Orthorhombic V5Mo3 from first principles

The starting structure is a calculated one from the Alexandria database (agm005534784).

Our DFT code relaxed the cell in r2SCAN, with our DFT code's soft PAW datasets, plane waves to 500 eV, Gaussian smearing of 0.1 eV. A copy was also relaxed with the hybrid HSE06 (our DFT code) and PBEsol (our DFT code).

Computing times, on virtual CPUs of a shared AMD EPYC server
Method | k-points | One run
r2SCAN (our DFT code) | 7×7×13 | 77 s on 1 CPU
PBEsol (our DFT code) | 7×7×13 | 50 s on 1 CPU
MS0 (VASP) | 7×7×13 | not given
r2SCAN+SOC (our DFT code) | 7×7×13 | 2.2 min on 2 CPUs
HSE06 (our DFT code) | 6×6×11 | 49 s on 8 CPUs
One run is the wall time to compute the 8-atom cell from scratch, at fixed geometry with those k-points, plus any analysis of its bands, orbitals and charges, which differs between methods.

The resistivity is only the part that phonons cause in a perfect, ordered crystal, by the Boltzmann equation with harmonic phonons and no thermal expansion. In tests, half of 74 compounds measured 1.1 to 2 times r2SCAN's value, or 1.2 to 2.1 times PBEsol's, in part from their defects. A quarter measured more, carbides often several times as much, and a few about a third less than was computed. The mean over directions is the inverse of the mean conductivity, and is near a polycrystal's value. HSE06 tends to make a metal's bands too wide and its moments too large, so a GGA is often nearer to measurement.

The crystal is orthorhombic (Cmmm). Its primitive cell in extended XYZ format, in Å:
8
Lattice="4.205 -4.3976 0 4.205 4.3976 0 0 0 3.0483" pbc="T T T"
V 0 0 0
V 2.102 2.199 0
V 2.102 -2.199 0
V 2.123 0 1.524
V 6.287 0 1.524
Mo 4.205 0 0
Mo 4.205 -2.249 1.524
Mo 4.205 2.249 1.524

At 0 K, r2SCAN finds no imaginary vibration in a supercell of 128 atoms, though the machine-learned potential SevenNet-0 finds it unstable against strain.

Property | r2SCAN | HSE06 | PBEsol
Formation energy (eV/atom) | −0.093 | −0.100 | −0.090
Volume per atom (Å³) | 14.09 | 13.89 | 13.79
Resistivity from phonons at 300 K (mean over directions), in μΩ cm | 14.2 | n/a | 12.6
Bulk modulus (GPa) | n/a | n/a | 228

It has no band gap in r2SCAN, and the states at the Fermi level are mainly V d. It has none in HSE06 either.